Relaxed structures: PtTe2

Sheets with different numbers of (001) layers were taken from layered PtTe2, stacked as in the bulk. Each sheet stands free in vacuum, and its atoms and in-plane lattice relaxed.

PtTe2 (C2/m), relaxed in rVV10 (our DFT code):
{"group": "C2/m", "cell": {"a": 7.009, "b": 4.045, "c": 6.396, "beta": 111.04}, "sites": [["Pt", "2a", 0, 0, 0], ["Te", "4i", 0.2456, 0.5, 0.2412]]}

PtTe2 (C2/m), relaxed in r2SCAN+D3(BJ) (our DFT code):
{"group": "C2/m", "cell": {"a": 6.872, "b": 3.966, "c": 6.357, "beta": 111.11}, "sites": [["Pt", "2a", 0, 0, 0], ["Te", "4i", 0.2456, 0.5, 0.2368]]}

PtTe2 (C2/m), relaxed in LDA (SIESTA):
{"group": "C2/m", "cell": {"a": 6.817, "b": 3.934, "c": 6.161, "beta": 111.38}, "sites": [["Pt", "2a", 0, 0, 0], ["Te", "4i", 0.2492, 0.5, 0.2506]]}

A sheet of PtTe2 (C2/m), 1 layer, relaxed in rVV10 (our DFT code):
3
Lattice="4.0341 -0.0007 0 -2.0166 3.494 0 0 0 15.8794" pbc="T T F"
Te 2.017 1.164 6.503
Pt 0 0 7.94
Te 0 2.329 9.376

A sheet of PtTe2 (C2/m), 1 layer, relaxed in r2SCAN+D3(BJ) (our DFT code):
3
Lattice="3.9621 -0.0006 0 -1.9805 3.4316 0 0 0 15.8794" pbc="T T F"
Te 1.981 1.143 6.533
Pt 0 0 7.94
Te 0 2.288 9.346

A sheet of PtTe2 (C2/m), 1 layer, relaxed in LDA (SIESTA):
3
Lattice="3.9418 -0.0006 0 -1.9704 3.414 0 0 0 15.8794" pbc="T T F"
Te 1.971 1.138 6.518
Pt 0 0 7.94
Te 0 2.276 9.361

A sheet of PtTe2 (C2/m), 2 layers, relaxed in rVV10 (our DFT code):
6
Lattice="4.0396 -0.0005 0 -2.0192 3.4986 0 0 0 21.8486" pbc="T T F"
Te 2.029 1.171 6.475
Pt 0.009 0.005 7.918
Te 0.01 2.338 9.351
Te 0.026 0.015 12.497
Pt 0.026 2.347 13.931
Te 2.046 1.181 15.374

A sheet of PtTe2 (C2/m), 2 layers, relaxed in r2SCAN+D3(BJ) (our DFT code):
6
Lattice="3.9654 0 0 -1.9816 3.4335 0 0 0 21.8486" pbc="T T F"
Te 1.989 1.148 6.46
Pt 0.006 0.003 7.867
Te 0.007 2.293 9.268
Te 0.028 0.016 12.581
Pt 0.029 2.305 13.981
Te 2.012 1.161 15.389

A sheet of PtTe2 (C2/m), 2 layers, relaxed in LDA (SIESTA):
6
Lattice="3.9367 0.0011 0 -1.9663 3.407 0 0 0 21.8486" pbc="T T F"
Te 1.966 1.135 6.639
Pt 1.968 3.407 8.077
Te 0 2.271 9.501
Te 0.035 0.02 12.347
Pt 0.038 2.293 13.771
Te 2.006 1.158 15.209

A sheet of PtTe2 (C2/m), 3 layers, relaxed in rVV10 (our DFT code):
9
Lattice="4.0421 -0.0003 0 -2.0202 3.5003 0 0 0 27.8178" pbc="T T F"
Te 2.034 1.174 6.463
Pt 0.013 0.007 7.904
Te 0.014 2.341 9.338
Te 0.035 0.02 12.47
Pt 0.036 2.354 13.909
Te 2.056 1.187 15.347
Te 0.058 2.366 18.48
Pt 2.078 1.2 19.913
Te 0.057 0.033 21.355

A sheet of PtTe2 (C2/m), 3 layers, relaxed in r2SCAN+D3(BJ) (our DFT code):
9
Lattice="3.966 -0.0007 0 -1.9825 3.4351 0 0 0 27.8178" pbc="T T F"
Te 2.031 1.172 6.531
Pt 0.048 0.028 7.941
Te 0.048 2.317 9.342
Te 0.034 0.02 12.506
Pt 0.035 2.31 13.909
Te 2.017 1.164 15.312
Te 0.021 2.302 18.476
Pt 2.004 1.157 19.877
Te 0.021 0.012 21.286

A sheet of PtTe2 (C2/m), 3 layers, relaxed in LDA (SIESTA):
9
Lattice="3.9334 0.0008 0 -1.965 3.4047 0 0 0 27.8178" pbc="T T F"
Te 1.971 1.138 6.754
Pt 0.005 0.003 8.193
Te 0.006 2.273 9.618
Te 0.033 0.019 12.466
Pt 0.035 2.29 13.909
Te 2.002 1.155 15.352
Te 0.064 2.306 18.2
Pt 2.031 1.172 19.625
Te 0.064 0.037 21.064
